Relaxed structures: TlBiSeTe

Films of TlBiSeTe with (11-20) faces were cut to different thicknesses. Each has the bulk's composition, and bare surfaces. Indices refer to the conventional cell of the ordered crystal (R3m). The in-plane lattice was held at the bulk's, and all atoms relaxed.

TlBiSeTe (R3m), relaxed in PBEsol (VASP):
{"group": "R3m", "cell": {"a": 4.369, "c": 22.675}, "sites": [["Bi", "3a", 0, 0, 0.9947], ["Se", "3a", 0, 0, 0.2568], ["Te", "3a", 0, 0, 0.7407], ["Tl", "3a", 0, 0, 0.5077]]}

The (11-20) surface of TlBiSeTe (R3m), 6.5 Å film, relaxed in PBEsol (VASP):
12
Lattice="7.9656 -0.0332 0 -2.3671 7.1889 0 0 0 17.3663" pbc="T T F"
Te 4.51 5.387 6.436
Tl 1.241 7.135 6.449
Se 1.434 1.711 6.687
Bi 6.703 3.701 6.691
Bi 0.244 0.182 8.683
Te 5.511 1.673 8.683
Tl 2.78 3.585 8.683
Se 0.077 5.203 8.683
Se 1.434 1.711 10.68
Bi 6.703 3.701 10.675
Te 4.51 5.387 10.93
Tl 1.241 7.135 10.917

The (11-20) surface of TlBiSeTe (R3m), 8.7 Å film, relaxed in PBEsol (VASP):
16
Lattice="7.9656 -0.0332 0 -2.3671 7.1889 0 0 0 19.5494" pbc="T T F"
Te 4.395 5.39 6.443
Tl 1.432 7.148 6.48
Se 1.274 1.762 6.626
Bi -1.07 3.643 6.818
Bi 0.094 0.026 8.393
Te 5.539 1.784 8.628
Tl 2.7 3.582 8.558
Se 0.063 5.32 8.62
Se 1.247 1.725 10.929
Te 4.356 5.378 10.921
Tl 3.884 -0.012 10.992
Bi -1.089 3.62 11.157
Bi 0.113 0.049 12.732
Se 0.091 5.357 12.924
Te 5.579 1.796 13.106
Tl 2.615 3.554 13.069
